Relaxed structures: GaTe

In a sheet of GaTe, one Te atom in 18 was replaced by Se, Sb or Bi. All runs used one cell of 36 atoms, in which the atoms and the in-plane lattice relaxed.

Se substituting for Te in a sheet of GaTe, 1 in 18, relaxed in PBE (GPAW):
36
Lattice="12.3383 0 0 -6.1692 10.6853 0 0 0 18.0141" pbc="T T F"
Te 6.135 1.186 6.49
Te 10.317 1.186 6.49
Te 0.019 4.72 6.49
Te 4.094 4.72 6.49
Te 8.226 4.749 6.465
Te -2.072 8.342 6.49
Te 2.056 8.311 6.471
Te 6.185 8.342 6.49
Se 2.056 1.187 6.688
Ga 8.226 2.375 7.747
Ga -2.057 5.936 7.747
Ga 6.17 5.936 7.747
Ga 0.072 2.333 7.78
Ga 4.041 2.333 7.78
Ga 2.056 5.942 7.762
Ga 0.005 9.495 7.762
Ga 4.108 9.495 7.762
Ga -4.113 9.581 7.78
Ga 8.226 2.374 10.223
Ga -2.056 5.937 10.223
Ga 2.056 5.942 10.236
Ga 6.169 5.937 10.223
Ga 0.005 9.495 10.236
Ga 4.108 9.495 10.236
Ga 0.02 2.363 10.256
Ga 4.093 2.363 10.256
Ga -4.113 9.521 10.256
Te 6.172 1.188 11.511
Te 10.279 1.188 11.511
Te 8.226 4.749 11.503
Te -0.002 4.751 11.511
Te 4.115 4.751 11.511
Te -2.056 8.308 11.511
Te 2.056 8.311 11.528
Te 6.169 8.308 11.511
Te 2.056 1.187 11.578

Sb substituting for Te in a sheet of GaTe, 1 in 18, relaxed in PBE (GPAW):
36
Lattice="12.4518 0 0 -6.2259 10.7836 0 0 0 18.0141" pbc="T T F"
Sb 2.075 1.198 6.483
Te 6.251 1.204 6.536
Te 10.352 1.204 6.536
Te -0.017 4.812 6.536
Te 4.168 4.812 6.536
Te 8.301 4.793 6.524
Te -2.068 8.363 6.536
Te 2.075 8.387 6.514
Te 6.218 8.363 6.536
Ga 0.049 2.368 7.699
Ga 4.102 2.368 7.699
Ga -4.151 9.641 7.699
Ga 8.301 2.405 7.796
Ga -2.083 5.987 7.796
Ga 2.075 5.991 7.771
Ga 6.233 5.987 7.796
Ga 0 9.585 7.771
Ga 4.15 9.585 7.771
Ga -0.017 2.406 10.21
Ga 4.168 2.406 10.21
Ga 2.075 5.999 10.249
Ga -4.151 9.565 10.21
Ga 0.007 9.581 10.249
Ga 4.144 9.581 10.249
Ga 8.301 2.41 10.267
Ga -2.087 5.984 10.267
Ga 6.238 5.984 10.267
Te 2.075 1.198 11.433
Te 6.225 1.196 11.504
Te 10.378 1.196 11.504
Te 0.003 4.793 11.504
Te 4.148 4.793 11.504
Te -2.074 8.39 11.504
Te 2.075 8.387 11.529
Te 6.225 8.39 11.504
Te 8.301 4.793 11.555

Bi substituting for Te in a sheet of GaTe, 1 in 18, relaxed in PBE (GPAW):
36
Lattice="12.4793 0 0 -6.2397 10.8074 0 0 0 18.0141" pbc="T T F"
Bi 2.08 1.201 6.317
Te 8.32 4.803 6.546
Te 2.08 8.406 6.527
Te 6.272 1.208 6.551
Te 10.367 1.208 6.551
Te -0.022 4.828 6.551
Te 4.182 4.828 6.551
Te -2.07 8.374 6.551
Te 6.23 8.374 6.551
Ga 0.053 2.371 7.691
Ga 4.106 2.371 7.691
Ga -4.16 9.668 7.691
Ga 8.32 2.408 7.807
Ga -2.085 6.001 7.807
Ga 2.08 6.004 7.776
Ga 6.245 6.001 7.807
Ga 0 9.606 7.776
Ga 4.16 9.606 7.776
Ga -0.016 2.411 10.201
Ga 4.176 2.411 10.201
Ga -4.16 9.588 10.201
Ga 8.32 2.414 10.279
Ga -2.09 5.998 10.279
Ga 2.08 6.012 10.255
Ga 6.25 5.998 10.279
Ga 0.007 9.602 10.255
Ga 4.153 9.602 10.255
Te 2.08 1.201 11.426
Te 6.233 1.199 11.503
Te 10.406 1.199 11.503
Te 0.004 4.799 11.503
Te 4.155 4.799 11.503
Te -2.082 8.412 11.503
Te 2.08 8.406 11.53
Te 6.242 8.412 11.503
Te 8.32 4.803 11.558
